Crystal record: V5MoC4 (P4/m)

This crystal was built from Nb3B2 (P4/mbm) by replacing B by C, then replacing 83.3% of the Nb by V in an ordered pattern, then replacing Nb by Mo.

Method
Structure relaxed by r2SCAN in our DFT code. Relaxed separately: the hybrid HSE06 (our DFT code) and PBEsol (our DFT code).

Computing times, on virtual CPUs of a shared AMD EPYC server
Method | k-points | One run
r2SCAN (our DFT code) | 5×5×10 | 27 s on 1 CPU
r2SCAN (GPAW) | 5×5×10 | not given
PBEsol (our DFT code) | 5×5×10 | 17 s on 1 CPU
v2-sregTM (VASP) | 5×5×10 | not given
SCAN (GPAW) | 5×5×10 | not given
HSE06 (our DFT code) | 5×5×10 | 50 s on 4 CPUs
RPA@r2SCAN (VASP) | n/a | not given
One run is the wall time to compute the 10-atom cell from scratch, at fixed geometry with those k-points, plus any analysis of its bands, orbitals and charges, which differs between methods. The RPA's time for a cell covers about twenty starts of its program, on the primitive cell and several k-meshes, which count as one run.

The formation energy's elemental references include diamond-cubic C. HSE06 tends to make a metal's bands too wide and its moments too large, so a GGA is often nearer to measurement. The density of states is a broadened average over interpolated bands, and can be 20% or more from the value at the Fermi level itself.

Structure
The crystal is tetragonal (P4/m). Its primitive cell in JSON:
{"lattice_angstrom": [[5.7137, 0.0, 0.0], [0.0, 5.7137, 0.0], [0.0, 0.0, 2.9333]], "species": ["C", "C", "C", "C", "Mo", "V", "V", "V", "V", "V"], "fractional": [[0.354, 0.8437, 0.0], [0.646, 0.1563, 0.0], [0.1563, 0.354, 0.0], [0.8437, 0.646, 0.0], [0.0, 0.0, 0.0], [0.5, 0.5, 0.0], [0.1567, 0.6474, 0.5], [0.8433, 0.3526, 0.5], [0.3526, 0.1567, 0.5], [0.6474, 0.8433, 0.5]]}

Properties
Method | Formation energy (eV/atom) | Volume per atom (Å³) | Bulk modulus (GPa) | Density of states at E_F (states/eV per atom)
r2SCAN | −0.354 | 9.58 | n/a | 0.46
HSE06 | −0.376 | 9.37 | n/a | 0.32
PBEsol | −0.351 | 9.38 | 313 | 0.50

It has no band gap in r2SCAN, and the states at the Fermi level are mainly V d. It has none in HSE06 either. The tight-binding model GFN1-xTB disagrees on the bulk modulus, giving 168 GPa. The machine-learned potential SevenNet-l3i5 disagrees on the bulk modulus, giving 226 GPa.

Stability
At 0 K, PBEsol finds no imaginary vibration at the zone centre. The RPA's numerical error is about 5 meV per atom in a crystal with a clear gap and 15 in one without, or at times three times that, so it doesn't resolve smaller differences. In RPA@r2SCAN (VASP), at the r2SCAN geometry, this crystal's formation energy from the elements is −0.285 eV/atom.